Relaxed structures: Cu2Mn2AsSb

In Cu2Mn2AsSb, every Cu atom was replaced by Zn, Ag or Au. Each began in the structure of Cu2Mn2AsSb, and the atoms and the lattice relaxed within its symmetry.

Ag2Mn2AsSb (P4mm), held on the lattice of Cu2Mn2AsSb, spin-polarized, relaxed in PBEsol (VASP):
{"group": "P4mm", "cell": {"a": 3.717, "c": 6.491}, "sites": [["Ag", "2c", 0, 0.5, 0.0088], ["As", "1b", 0.5, 0.5, 0.3017], ["Mn", "1a", 0, 0, 0.3294], ["Mn", "1b", 0.5, 0.5, 0.6505], ["Sb", "1a", 0, 0, 0.7008]]}
